Relaxed structures: Mg2Ir2Si

One point defect at a time was put into Mg2Ir2Si: Mg vacancy; Si vacancy. The perfect cell has 40 atoms. Its lattice was held, and the atoms relaxed.

A neutral Mg vacancy in Mg2Ir2Si (P4/mbm), 40-atom cell, relaxed in r2SCAN:
{"group": "Fmm2", "cell": {"a": 8.714, "b": 17.262, "c": 17.262}, "sites": [["Ir", "8b", 0.25, 0.25, 0.074], ["Ir", "8b", 0.25, 0.25, 0.4254], ["Ir", "8d", 0.2466, 0, 0.1768], ["Ir", "8d", 0.2484, 0, 0.824], ["Ir", "16e", 0.2419, 0.0735, 0.9993], ["Ir", "16e", 0.2483, 0.1755, 0.7492], ["Mg", "4a", 0, 0, 0.083], ["Mg", "4a", 0, 0, 0.4308], ["Mg", "4a", 0, 0, 0.916], ["Mg", "8c", 0, 0.082, 0.7464], ["Mg", "8c", 0, 0.0821, 0.2518], ["Mg", "8c", 0, 0.1641, 0.5016], ["Mg", "8c", 0, 0.1692, 0.9983], ["Mg", "8c", 0, 0.2492, 0.3325], ["Mg", "8c", 0, 0.2494, 0.1675], ["Si", "16e", 0.2242, 0.1247, 0.375], ["Si", "16e", 0.2458, 0.1238, 0.624]]}

A neutral Mg vacancy in Mg2Ir2Si (P4/mbm), 40-atom cell, relaxed in PBEsol:
{"group": "Fmm2", "cell": {"a": 8.706, "b": 17.229, "c": 17.229}, "sites": [["Ir", "8b", 0.25, 0.25, 0.0738], ["Ir", "8b", 0.25, 0.25, 0.4255], ["Ir", "8d", 0.2472, 0, 0.1769], ["Ir", "8d", 0.2486, 0, 0.824], ["Ir", "16e", 0.2421, 0.0734, 0.9993], ["Ir", "16e", 0.2483, 0.1757, 0.7494], ["Mg", "4a", 0, 0, 0.0831], ["Mg", "4a", 0, 0, 0.4311], ["Mg", "4a", 0, 0, 0.9158], ["Mg", "8c", 0, 0.082, 0.7465], ["Mg", "8c", 0, 0.0821, 0.2512], ["Mg", "8c", 0, 0.164, 0.5023], ["Mg", "8c", 0, 0.169, 0.998], ["Mg", "8c", 0, 0.2489, 0.1674], ["Mg", "8c", 0, 0.2498, 0.8325], ["Si", "16e", 0.2191, 0.1247, 0.375], ["Si", "16e", 0.2453, 0.1239, 0.624]]}

A neutral Si vacancy in Mg2Ir2Si (P4/mbm), 40-atom cell, relaxed in r2SCAN:
{"group": "I4/m", "cell": {"a": 12.206, "c": 8.714}, "sites": [["Ir", "8h", 0.0689, 0.3215, 0], ["Ir", "8h", 0.0751, 0.8196, 0.5], ["Ir", "8h", 0.077, 0.8256, 0], ["Ir", "8h", 0.0777, 0.324, 0.5], ["Mg", "16i", 0.0795, 0.1635, 0.257], ["Mg", "16i", 0.0834, 0.6684, 0.2542], ["Si", "2a", 0, 0, 0], ["Si", "4c", 0, 0.5, 0], ["Si", "8h", 0.2468, 0.7482, 0.5]]}

A neutral Si vacancy in Mg2Ir2Si (P4/mbm), 40-atom cell, relaxed in PBEsol:
{"group": "I4/m", "cell": {"a": 12.183, "c": 8.706}, "sites": [["Ir", "8h", 0.0685, 0.3212, 0], ["Ir", "8h", 0.0741, 0.8223, 0.5], ["Ir", "8h", 0.0773, 0.3234, 0.5], ["Ir", "8h", 0.0776, 0.8255, 0], ["Mg", "16i", 0.0792, 0.1635, 0.2561], ["Mg", "16i", 0.0839, 0.6684, 0.2544], ["Si", "2a", 0, 0, 0], ["Si", "4c", 0, 0.5, 0], ["Si", "8h", 0.2457, 0.7486, 0.5]]}
